Computed properties of Zn3SnSSe2Te (Pmm2)

Zn3SnSSe2Te was modelled from Pb4SSe2Te (Pmmm; itself made from Pb2SSe by substitution) by replacing 25% of the Pb by Sn in an ordered pattern, then rearranging the Sn and Pb atoms into a pattern of space group Pmm2, then replacing Pb by Zn.

How was it computed?
The geometry is from PBEsol (VASP, 500 eV cutoff) under symmetry constraints.

Computing times, on virtual CPUs of a shared server
Method | k-points | One run
PBEsol (VASP) | 10×7×5 | 4.2 min on 1 CPU
One run is the wall time to compute the 8-atom cell from scratch, at fixed geometry with those k-points, plus any analysis of its bands, orbitals and charges, which differs between methods.

A machine-learned potential finds that this structure, once disturbed, distorts and gains at least 151 meV per atom. The density of states is a broadened average over interpolated bands, and can be 20% or more from the value at the Fermi level itself. The formation energy's elemental references include the S8 molecule.

Where are the atoms?
data_Zn3SnSSe2Te
_symmetry_space_group_name_H-M 'Pmm2'
_symmetry_Int_Tables_number 25
_cell_length_a 3.858
_cell_length_b 5.536
_cell_length_c 7.774
_cell_angle_alpha 90
_cell_angle_beta 90
_cell_angle_gamma 90
loop_
_atom_site_label
_atom_site_fract_x
_atom_site_fract_y
_atom_site_fract_z
S1 0 0.5 0.5226
Se1 0.5 0 0.2681
Se2 0.5 0 0.7394
Te1 0 0.5 0.9781
Zn1 0 0 0.9899
Sn1 0.5 0.5 0.2716
Zn2 0 0 0.5103
Zn3 0.5 0.5 0.7199

What does the calculation predict?
Method | Formation energy (eV/atom) | Volume per atom (Å³) | Density of states at E_F (states/eV per atom)
PBEsol | −0.340 | 20.76 | 0.21

It has no band gap in PBEsol. Local-orbital PBEsol in the program CP2K has no result, as it failed a test of convergence. The machine-learned potential PET-OMat-S has no result, as its cell changes shape by over a third as it relaxes.